Trigonal Mg2RuGa3 from first principles

The starting structure is a calculated one from the Alexandria database (agm005841088).

We optimised the atoms and lattice with plane-wave PBEsol in our DFT code, keeping the symmetry. For comparison we relaxed it with the machine-learned potential PET-OMat-S.

Computing times, on virtual CPUs of a shared AMD EPYC server
Method | k-points | One run
PBEsol (our DFT code) | 9×9×9 | 35 s on 1 CPU
r2SCAN (our DFT code) | 9×9×9 | 52 s on 1 CPU
mBEEF (VASP) | 9×9×9 | not given
HSE06 (our DFT code) | 7×7×7 | 85 s on 4 CPUs
HSE12 (our DFT code) | 7×7×7 | 1.7 min on 4 CPUs
PET-OMat-S | n/a | under 1 s on 1 CPU
PBEsol+DMFT (w2dynamics) | 10×10×10 | not given
One run is the wall time to compute the 6-atom cell from scratch, at fixed geometry with those k-points, plus any analysis of its bands, orbitals and charges, which differs between methods. DMFT's k-points and times are for primitive cells, which can have fewer atoms, and one run covers its bands and all the iterations of its loop.

The plasma energy is the unscreened one, from the bands' slopes on the Fermi surface, which was sampled on a fine grid of its own, and not on the k-mesh. It is not the plasmon's energy, which is shifted by transitions between bands. Among metals that have been measured, Drude fits to optical data mostly come within 10% of such values for simple and noble metals. They are up to about 40% lower for transition metals and their compounds, and lower still for strongly correlated ones. The mean over directions is a root mean square. The resistivity is only the part that phonons cause in a perfect, ordered crystal, by the Boltzmann equation with harmonic phonons and no thermal expansion. In tests, half of 74 compounds measured 1.1 to 2 times r2SCAN's value, or 1.2 to 2.1 times PBEsol's, in part from their defects. A quarter measured more, carbides often several times as much, and a few about a third less than was computed. The mean over directions is the inverse of the mean conductivity, and is near a polycrystal's value.

The crystal is trigonal (R-3m). Its primitive cell in fractional coordinates:
a, b, c = 5.11, 5.11, 5.11 Å; α, β, γ = 61.56°, 61.56°, 61.56°
Mg 0.3697 0.3697 0.3697
Mg 0.6303 0.6303 0.6303
Ga 0 0 0.5
Ga 0.5 0 0
Ga 0 0.5 0
Ru 0 0 0

Method | Formation energy (eV/atom) | Volume per atom (Å³) | Resistivity from phonons at 300 K (mean over directions), in μΩ cm | Drude plasma energy (mean over directions), in eV
PBEsol | −0.310 | 16.28 | 28.7 | 4.33
PET-OMat-S | −0.286 | 16.99 | n/a | n/a

It has no band gap in PBEsol, and the states at the Fermi level are mainly Ru d and Ga p. It has none in HSE06 or HSE12 either. Dynamical mean-field theory (PBEsol+DMFT in w2dynamics; U = 4.7 eV and J = 0.62 eV on Ru d) describes the paramagnet at 600 K. Such results depend on U and J. The paramagnet is a Fermi liquid. It has a mass enhancement of 1.1 and no large unscreened d moment.

At 0 K, PBEsol finds no imaginary vibration in a supercell of 48 atoms.